Relaxed structures: TaNO

In TaNO, one N atom in 8 was replaced by C, Si or S. All runs used one cell of 24 atoms, in which the atoms and the lattice relaxed.

TaNO (P21/c), relaxed in PBE (VASP):
{"group": "P2_1/c", "cell": {"a": 5.009, "b": 5.066, "c": 5.226, "beta": 99.71}, "sites": [["N", "4e", 0.4436, 0.244, 0.4792], ["O", "4e", 0.0622, 0.6747, 0.3475], ["Ta", "4e", 0.2937, 0.5457, 0.7161]]}

C substituting for N in TaNO (P21/c), 1 in 8, spin-polarized, relaxed in PBE (VASP):
24
Lattice="4.1544 0.0093 5.1515 -5.0249 5.0932 0.009 -5.0183 -5.0866 -0.0146" pbc="T T T"
N -7.255 1.335 0.099
N -2.227 1.301 0.12
O -5.473 -0.882 0.79
O -0.467 -0.861 0.8
Ta -8.743 0.25 1.107
Ta -3.738 0.253 1.122
Ta -1.718 -2.298 1.461
Ta -1.706 2.765 1.476
O -5.016 -3.42 1.772
O -5.011 1.674 1.792
N -3.225 -1.23 2.463
N -3.2 3.845 2.462
N -2.652 -3.852 2.669
N -2.687 1.242 2.683
O -0.872 -1.644 3.356
O -0.896 3.425 3.373
Ta -4.168 -2.807 3.66
Ta -4.16 2.328 3.687
Ta -2.138 -0.229 4.043
Ta 2.885 -0.229 4.037
O -5.433 0.901 4.36
O -0.413 0.89 4.385
C -3.733 -1.285 4.999
N 1.378 -1.279 5.035

Si substituting for N in TaNO (P21/c), 1 in 8, relaxed in PBE (VASP):
24
Lattice="4.1331 -0.0258 5.0016 -5.1993 5.1388 0.1352 -5.1275 -5.0688 0.1289" pbc="T T T"
N -2.085 1.251 0.103
N -7.346 1.286 0.22
O -0.434 -0.941 0.718
O -5.598 -0.818 0.891
Si -4.307 3.148 0.953
Ta -3.723 0.243 1.099
Ta -8.934 0.6 1.243
Ta -1.66 2.722 1.42
Ta -1.963 -2.297 1.597
O -5.162 1.888 1.799
O -5.14 -3.377 1.946
N -3.371 3.868 2.299
N -3.453 -1.155 2.616
N -2.809 1.339 2.673
N -2.682 -3.782 2.751
O -0.933 -1.632 3.302
O -0.974 3.467 3.369
Ta -4.28 -2.667 3.808
Ta 2.856 -0.255 3.808
Ta -4.336 2.362 3.791
Ta -2.213 -0.172 4.031
O -0.463 0.854 4.303
O -5.641 0.953 4.415
N 1.322 -1.26 4.905

S substituting for N in TaNO (P21/c), 1 in 8, relaxed in PBE (VASP):
24
Lattice="4.1427 0.1075 5.2013 -5.1409 5.1825 0.21 -5.0437 -5.0875 -0.0795" pbc="T T T"
N -2.306 1.322 0.189
N -7.453 1.403 0.318
O -5.558 -0.843 0.787
O -0.469 -0.84 0.792
Ta -3.839 -4.689 1.175
Ta -3.81 0.327 1.212
Ta -1.713 -2.297 1.418
Ta -1.819 2.837 1.7
O -5.143 -3.37 1.855
O -5.106 1.74 1.946
N -3.184 -1.18 2.449
N -2.71 -3.762 2.696
N -3.28 4.013 2.673
N -2.771 1.358 2.857
O -0.837 -1.577 3.336
O -0.974 3.559 3.507
Ta -4.235 -2.79 3.622
Ta -4.27 2.476 3.906
Ta -2.064 -0.166 4.02
Ta 2.886 -0.177 4.089
O -0.467 0.98 4.462
O -5.631 1.149 4.615
N 1.376 -1.188 5.051
S -3.985 -1.037 5.098
